Relaxed structures: Zn2SnGeAs4

In Zn2SnGeAs4, every Ge atom was replaced by Si or Pb. Each began in the structure of Zn2SnGeAs4, and the atoms and the lattice relaxed within its symmetry.

Zn2SnSiAs4 (Ama2), relaxed in PBEsol (VASP):
{"group": "Ama2", "cell": {"a": 8.099, "b": 8.067, "c": 11.431}, "sites": [["As", "4b", 0.25, 0.0188, 0.8885], ["As", "4b", 0.25, 0.4887, 0.8784], ["As", "8c", 0.0121, 0.2497, 0.6168], ["Si", "4a", 0, 0, 0.5053], ["Sn", "4b", 0.25, 0.2711, 0.2515], ["Zn", "4a", 0, 0, 0.995], ["Zn", "4b", 0.25, 0.2336, 0.7477]]}

Zn2SnPbAs4 (Ama2), relaxed in PBEsol (VASP):
{"group": "Ama2", "cell": {"a": 8.316, "b": 8.327, "c": 11.854}, "sites": [["As", "4b", 0.25, 0.0096, 0.883], ["As", "4b", 0.25, 0.4824, 0.8614], ["As", "8c", 0.0125, 0.2776, 0.6286], ["Pb", "4a", 0, 0, 0.5093], ["Sn", "4b", 0.25, 0.2595, 0.2515], ["Zn", "4a", 0, 0, 0.9891], ["Zn", "4b", 0.25, 0.2282, 0.7486]]}

Zn2SnPbAs4 (Ama2), held on the lattice of Zn2SnGeAs4, relaxed in r2SCAN (VASP):
{"group": "Ama2", "cell": {"a": 8.173, "b": 8.15, "c": 11.554}, "sites": [["As", "4b", 0.25, 0.0098, 0.883], ["As", "4b", 0.25, 0.4822, 0.8625], ["As", "8c", 0.0123, 0.2782, 0.6285], ["Pb", "4a", 0, 0, 0.5104], ["Sn", "4b", 0.25, 0.2598, 0.2514], ["Zn", "4a", 0, 0, 0.9877], ["Zn", "4b", 0.25, 0.2285, 0.7481]]}

Zn2SnPbAs4 (Ama2), held on the lattice of Zn2SnGeAs4, relaxed in PBEsol (VASP):
{"group": "Ama2", "cell": {"a": 8.163, "b": 8.112, "c": 11.526}, "sites": [["As", "4b", 0.25, 0.0099, 0.8833], ["As", "4b", 0.25, 0.4795, 0.8624], ["As", "8c", 0.0134, 0.281, 0.6289], ["Pb", "4a", 0, 0, 0.511], ["Sn", "4b", 0.25, 0.2581, 0.2512], ["Zn", "4a", 0, 0, 0.9869], ["Zn", "4b", 0.25, 0.2273, 0.7474]]}
